Crystal record: BaCa2Al (Cmcm)

BaCa2Al was derived from BaCa2Sn (Cmcm) by replacing Sn by Al.

Structure relaxed by r2SCAN in our DFT code. Relaxed separately: the hybrid HSE06 (our DFT code), PBEsol (our DFT code) and the machine-learned potential MACE-MPA-0.

Computing times, on virtual CPUs of a shared AMD EPYC server
Method | k-points | One run
r2SCAN (our DFT code) | 8×8×4 | 83 s on 1 CPU
PBEsol (our DFT code) | 8×8×4 | 49 s on 1 CPU
SCAN (VASP) | 8×8×4 | not given
r2SCAN-L (VASP) | 8×8×4 | not given
HSE06 (our DFT code) | 7×7×3 | 48 s on 6 CPUs
MACE-MPA-0 | n/a | under 1 s on 1 CPU
One run is the wall time to compute the 8-atom cell from scratch, at fixed geometry with those k-points, plus any analysis of its bands, orbitals and charges, which differs between methods.

HSE06 tends to make a metal's bands too wide and its moments too large, so a GGA is often nearer to measurement. The density of states is a broadened average over interpolated bands, and can be 20% or more from the value at the Fermi level itself.

The crystal is orthorhombic (Cmcm). Its primitive cell in POSCAR format:
BaCa2Al
1.0
5.1822 4.8709 0
-7.1109 0.1252 0
0 0 9.1178
Ca Al Ba
4 2 2
Direct
0.6595 0.3405 0.0534
0.3405 0.6595 0.9466
0.3405 0.6595 0.5534
0.6595 0.3405 0.4466
0.2158 0.7842 0.25
0.7842 0.2158 0.75
0.9414 0.0586 0.25
0.0586 0.9414 0.75

Property | Method and value
Formation energy (eV/atom) | r2SCAN gives −0.122, HSE06 gives −0.115, PBEsol gives −0.089, MACE-MPA-0 gives −0.101
Volume per atom (Å³) | r2SCAN gives 40.22, HSE06 gives 40.63, PBEsol gives 38.02, MACE-MPA-0 gives 39.55
Bulk modulus (GPa) | r2SCAN gives 20, HSE06 gives 20, PBEsol gives 21, MACE-MPA-0 gives 18
Density of states at E_F (states/eV per atom) | r2SCAN gives 0.96, HSE06 gives 0.73, PBEsol gives 1.10
Shear modulus (GPa) | r2SCAN gives 11, HSE06 gives 12, PBEsol gives 10, MACE-MPA-0 gives 10
Debye temperature from elasticity (K) | r2SCAN gives 201, HSE06 gives 212, PBEsol gives 190, MACE-MPA-0 gives 189

It has no band gap in r2SCAN. It has none in HSE06 either.

At 0 K, PBEsol finds no imaginary vibration at the zone centre.